Relaxed structures: Na2Ag2SeTe

In Na2Ag2SeTe, one Se atom in 4 was replaced by As or Br. All runs used one cell of 24 atoms, in which the atoms and the lattice relaxed.

Na2Ag2SeTe (P4mm), relaxed in r2SCAN (VASP):
{"group": "P4mm", "cell": {"a": 4.373, "c": 7.405}, "sites": [["Ag", "2c", 0, 0.5, 0.9903], ["Na", "1a", 0, 0, 0.6718], ["Na", "1b", 0.5, 0.5, 0.3483], ["Se", "1b", 0.5, 0.5, 0.7513], ["Te", "1a", 0, 0, 0.248]]}

Na2Ag2SeTe (P4mm), relaxed in PBE (SIESTA):
{"group": "P4mm", "cell": {"a": 4.419, "c": 7.418}, "sites": [["Ag", "2c", 0, 0.5, 0.9905], ["Na", "1a", 0, 0, 0.6777], ["Na", "1b", 0.5, 0.5, 0.3404], ["Se", "1b", 0.5, 0.5, 0.7494], ["Te", "1a", 0, 0, 0.2514]]}

As substituting for Se in Na2Ag2SeTe (P4mm), 1 in 4, relaxed in r2SCAN (VASP):
{"group": "I4mm", "cell": {"a": 8.731, "c": 14.85}, "sites": [["Ag", "8d", 0, 0.2388, 0.2598], ["Ag", "8d", 0, 0.2498, 0.7534], ["As", "2a", 0, 0, 0.3727], ["Na", "2a", 0, 0, 0.078], ["Na", "2a", 0, 0, 0.5727], ["Na", "4b", 0, 0.5, 0.0732], ["Na", "8c", 0.2483, 0.2483, 0.9144], ["Se", "2a", 0, 0, 0.8746], ["Se", "4b", 0, 0.5, 0.3703], ["Te", "8c", 0.25, 0.25, 0.6261]]}

As substituting for Se in Na2Ag2SeTe (P4mm), 1 in 4, relaxed in PBEsol (VASP):
{"group": "I4mm", "cell": {"a": 8.667, "c": 14.682}, "sites": [["Ag", "8d", 0, 0.2397, 0.2592], ["Ag", "8d", 0, 0.2499, 0.7535], ["As", "2a", 0, 0, 0.3717], ["Na", "2a", 0, 0, 0.0786], ["Na", "2a", 0, 0, 0.574], ["Na", "4b", 0, 0.5, 0.0753], ["Na", "8c", 0.2486, 0.2486, 0.9137], ["Se", "2a", 0, 0, 0.8722], ["Se", "4b", 0, 0.5, 0.3682], ["Te", "8c", 0.2499, 0.2499, 0.1278]]}

As substituting for Se in Na2Ag2SeTe (P4mm), 1 in 4, relaxed in PBE (SIESTA):
{"group": "I4mm", "cell": {"a": 8.826, "c": 14.872}, "sites": [["Ag", "8d", 0, 0.2391, 0.2592], ["Ag", "8d", 0, 0.2499, 0.7533], ["As", "2a", 0, 0, 0.3738], ["Na", "2a", 0, 0, 0.0814], ["Na", "2a", 0, 0, 0.5763], ["Na", "4b", 0, 0.5, 0.0788], ["Na", "8c", 0.2478, 0.2478, 0.9117], ["Se", "2a", 0, 0, 0.8752], ["Se", "4b", 0, 0.5, 0.3713], ["Te", "8c", 0.25, 0.25, 0.6241]]}

Br substituting for Se in Na2Ag2SeTe (P4mm), 1 in 4, relaxed in r2SCAN (VASP):
{"group": "I4mm", "cell": {"a": 8.902, "c": 15.146}, "sites": [["Ag", "8d", 0, 0.2309, 0.7564], ["Ag", "8d", 0, 0.3187, 0.241], ["Br", "2a", 0, 0, 0.3898], ["Na", "2a", 0, 0, 0.0845], ["Na", "2a", 0, 0, 0.5822], ["Na", "4b", 0, 0.5, 0.0685], ["Na", "8c", 0.25, 0.25, 0.9125], ["Se", "2a", 0, 0, 0.881], ["Se", "4b", 0, 0.5, 0.3823], ["Te", "8c", 0.2485, 0.2485, 0.1302]]}

Br substituting for Se in Na2Ag2SeTe (P4mm), 1 in 4, relaxed in PBEsol (VASP):
{"group": "I4mm", "cell": {"a": 8.856, "c": 14.945}, "sites": [["Ag", "8d", 0, 0.2308, 0.756], ["Ag", "8d", 0, 0.3206, 0.2411], ["Br", "2a", 0, 0, 0.3862], ["Na", "2a", 0, 0, 0.0886], ["Na", "2a", 0, 0, 0.5817], ["Na", "4b", 0, 0.5, 0.0693], ["Na", "8c", 0.2486, 0.2486, 0.4108], ["Se", "2a", 0, 0, 0.8786], ["Se", "4b", 0, 0.5, 0.3817], ["Te", "8c", 0.2484, 0.2484, 0.1329]]}

Br substituting for Se in Na2Ag2SeTe (P4mm), 1 in 4, relaxed in PBE (SIESTA):
{"group": "I4mm", "cell": {"a": 8.908, "c": 15.102}, "sites": [["Ag", "8d", 0, 0.24, 0.7549], ["Ag", "8d", 0, 0.2895, 0.2473], ["Br", "2a", 0, 0, 0.3855], ["Na", "2a", 0, 0, 0.0856], ["Na", "2a", 0, 0, 0.5851], ["Na", "4b", 0, 0.5, 0.0757], ["Na", "8c", 0.2464, 0.2464, 0.9101], ["Se", "2a", 0, 0, 0.8785], ["Se", "4b", 0, 0.5, 0.3801], ["Te", "8c", 0.2492, 0.2492, 0.1261]]}
